Relaxed structures: LaYAl2O6

A uniaxial stress strained LaYAl2O6 along [001]. Positive strain is tensile. The atoms and the rest of the lattice relaxed, so that the only stress is the imposed one.

LaYAl2O6 (P4/mmm), -1.6% uniaxial strain along [001], relaxed in PBEsol (VASP):
{"group": "P4/mmm", "cell": {"a": 5.293, "c": 3.659}, "sites": [["Al", "2f", 0, 0.5, 0], ["La", "1b", 0, 0, 0.5], ["O", "2e", 0, 0.5, 0.5], ["O", "4j", 0.2551, 0.2551, 0], ["Y", "1d", 0.5, 0.5, 0.5]]}

LaYAl2O6 (P4/mmm), -0.8% uniaxial strain along [001], relaxed in PBEsol (VASP):
{"group": "P4/mmm", "cell": {"a": 5.282, "c": 3.688}, "sites": [["Al", "2f", 0, 0.5, 0], ["La", "1b", 0, 0, 0.5], ["O", "2e", 0, 0.5, 0.5], ["O", "4j", 0.2549, 0.2549, 0], ["Y", "1d", 0.5, 0.5, 0.5]]}

LaYAl2O6 (P4/mmm), +0.8% uniaxial strain along [001], relaxed in PBEsol (VASP):
{"group": "P4/mmm", "cell": {"a": 5.261, "c": 3.748}, "sites": [["Al", "2f", 0, 0.5, 0], ["La", "1b", 0, 0, 0.5], ["O", "2e", 0, 0.5, 0.5], ["O", "4j", 0.2546, 0.2546, 0], ["Y", "1d", 0.5, 0.5, 0.5]]}

LaYAl2O6 (P4/mmm), +1.6% uniaxial strain along [001], relaxed in PBEsol (VASP):
{"group": "P4/mmm", "cell": {"a": 5.251, "c": 3.778}, "sites": [["Al", "2f", 0, 0.5, 0], ["La", "1b", 0, 0, 0.5], ["O", "2e", 0, 0.5, 0.5], ["O", "4j", 0.2544, 0.2544, 0], ["Y", "1d", 0.5, 0.5, 0.5]]}

LaYAl2O6 (P4/mmm), +1.6% uniaxial strain along [001], other dimensions held, relaxed in PBEsol (VASP):
{"group": "P4/mmm", "cell": {"a": 5.271, "c": 3.778}, "sites": [["Al", "2f", 0, 0.5, 0], ["La", "1b", 0, 0, 0.5], ["O", "2e", 0, 0.5, 0.5], ["O", "4j", 0.2544, 0.2544, 0], ["Y", "1d", 0.5, 0.5, 0.5]]}
